Relaxed structures: In4Al3P6As

In In4Al3P6As, every In atom was replaced by Ga or Sb. Each began in the structure of In4Al3P6As, and the atoms and the lattice relaxed within its symmetry.

In4Al3P6As (R3m), relaxed in PBEsol (VASP):
{"group": "R3m", "cell": {"a": 4.054, "c": 69.578}, "sites": [["Al", "3a", 0, 0, 0.2816], ["Al", "3a", 0, 0, 0.5707], ["Al", "3a", 0, 0, 0.8598], ["As", "3a", 0, 0, 0.9597], ["In", "3a", 0, 0, 0.1462], ["In", "3a", 0, 0, 0.43], ["In", "3a", 0, 0, 0.7138], ["In", "3a", 0, 0, 0.9976], ["P", "3a", 0, 0, 0.1098], ["P", "3a", 0, 0, 0.2475], ["P", "3a", 0, 0, 0.3936], ["P", "3a", 0, 0, 0.5365], ["P", "3a", 0, 0, 0.6774], ["P", "3a", 0, 0, 0.8259]]}

Ga4Al3P6As (R3m), relaxed in r2SCAN (VASP):
{"group": "R3m", "cell": {"a": 3.881, "c": 66.553}, "sites": [["Al", "3a", 0, 0, 0.1434], ["Al", "3a", 0, 0, 0.4294], ["Al", "3a", 0, 0, 0.7153], ["As", "3a", 0, 0, 0.0355], ["Ga", "3a", 0, 0, 0.2849], ["Ga", "3a", 0, 0, 0.5711], ["Ga", "3a", 0, 0, 0.8573], ["Ga", "3a", 0, 0, 0.9987], ["P", "3a", 0, 0, 0.1789], ["P", "3a", 0, 0, 0.3204], ["P", "3a", 0, 0, 0.465], ["P", "3a", 0, 0, 0.6066], ["P", "3a", 0, 0, 0.7509], ["P", "3a", 0, 0, 0.8928]]}

Ga4Al3P6As (R3m), relaxed in PBEsol (VASP):
{"group": "R3m", "cell": {"a": 3.876, "c": 66.478}, "sites": [["Al", "3a", 0, 0, 0.2847], ["Al", "3a", 0, 0, 0.5706], ["Al", "3a", 0, 0, 0.8565], ["As", "3a", 0, 0, 0.9647], ["Ga", "3a", 0, 0, 0.0015], ["Ga", "3a", 0, 0, 0.1426], ["Ga", "3a", 0, 0, 0.4289], ["Ga", "3a", 0, 0, 0.7152], ["P", "3a", 0, 0, 0.1072], ["P", "3a", 0, 0, 0.2491], ["P", "3a", 0, 0, 0.3935], ["P", "3a", 0, 0, 0.5349], ["P", "3a", 0, 0, 0.6797], ["P", "3a", 0, 0, 0.8209]]}

Sb4Al3P6As (R3m), unstable to distortion according to a learned potential, relaxed in PBEsol (VASP):
{"group": "R3m", "cell": {"a": 3.762, "c": 92.297}, "sites": [["Al", "3a", 0, 0, 0.1342], ["Al", "3a", 0, 0, 0.4328], ["Al", "3a", 0, 0, 0.7314], ["As", "3a", 0, 0, 0.0519], ["P", "3a", 0, 0, 0.1604], ["P", "3a", 0, 0, 0.3292], ["P", "3a", 0, 0, 0.4588], ["P", "3a", 0, 0, 0.6061], ["P", "3a", 0, 0, 0.7573], ["P", "3a", 0, 0, 0.8818], ["Sb", "3a", 0, 0, 0.0113], ["Sb", "3a", 0, 0, 0.2882], ["Sb", "3a", 0, 0, 0.5639], ["Sb", "3a", 0, 0, 0.8426]]}

Ga4Al3P6As (R3m), held on the lattice of In4Al3P6As, relaxed in r2SCAN (VASP):
{"group": "R3m", "cell": {"a": 4.063, "c": 69.797}, "sites": [["Al", "3a", 0, 0, 0.1433], ["Al", "3a", 0, 0, 0.4294], ["Al", "3a", 0, 0, 0.7155], ["As", "3a", 0, 0, 0.0359], ["Ga", "3a", 0, 0, 0.2849], ["Ga", "3a", 0, 0, 0.571], ["Ga", "3a", 0, 0, 0.8572], ["Ga", "3a", 0, 0, 0.9988], ["P", "3a", 0, 0, 0.1787], ["P", "3a", 0, 0, 0.3204], ["P", "3a", 0, 0, 0.4649], ["P", "3a", 0, 0, 0.6065], ["P", "3a", 0, 0, 0.751], ["P", "3a", 0, 0, 0.8926]]}

Ga4Al3P6As (R3m), held on the lattice of In4Al3P6As, relaxed in PBEsol (VASP):
{"group": "R3m", "cell": {"a": 4.054, "c": 69.563}, "sites": [["Al", "3a", 0, 0, 0.2846], ["Al", "3a", 0, 0, 0.5706], ["Al", "3a", 0, 0, 0.8566], ["As", "3a", 0, 0, 0.9643], ["Ga", "3a", 0, 0, 0.0013], ["Ga", "3a", 0, 0, 0.1427], ["Ga", "3a", 0, 0, 0.429], ["Ga", "3a", 0, 0, 0.7151], ["P", "3a", 0, 0, 0.1073], ["P", "3a", 0, 0, 0.249], ["P", "3a", 0, 0, 0.3935], ["P", "3a", 0, 0, 0.535], ["P", "3a", 0, 0, 0.6797], ["P", "3a", 0, 0, 0.8212]]}
